Li4Al3 (Immm)

This crystal was derived from Ag4Al3 (Immm) by replacing Ag by Pd, then replacing Pd by Li.

How was it computed?
r2SCAN: meta-GGA DFT, gave the structure
PET-OMat-S: machine-learned potential, relaxed for itself

Computing times, on virtual CPUs of a shared AMD EPYC server
Method | k-points | One run
r2SCAN | 14×14×14 | 2.2 min on 1 CPU
PET-OMat-S | n/a | under 1 s on 1 CPU
One run is the wall time to compute the 7-atom cell from scratch, at fixed geometry with those k-points, plus any analysis of its bands, orbitals and charges, which differs between methods.

A machine-learned potential finds that this structure, once disturbed, distorts and gains at least 45 meV per atom. The density of states is a broadened average over interpolated bands, and can be 20% or more from the value at the Fermi level itself.

What does the calculation predict?
Property | r2SCAN | PET-OMat-S
Formation energy (eV/atom) | −0.101 | −0.111
Volume per atom (Å³) | 16.42 | 16.39
Density of states at E_F (states/eV per atom) | 0.29 | n/a
Highest phonon at Γ (cm⁻¹) | 392 | 373

It has no band gap in r2SCAN, and the states at the Fermi level are mainly Al p.

What is known of its stability?
At 0 K, r2SCAN finds it unstable, with imaginary vibration at the zone centre (down to 55i cm⁻¹).

Where are the atoms?
The crystal is orthorhombic (Immm). Its primitive cell in extended XYZ format, in Å:
7
Lattice="0 -2.7791 0 -4.1557 0 0 2.0779 1.3896 -9.9523" pbc="T T T"
Al 0 0 0
Al -2.078 -1.39 -4.298
Al 0 0 -5.654
Li -2.078 -1.39 -7.091
Li 0 0 -2.862
Li -2.078 -1.39 -1.362
Li 0 0 -8.59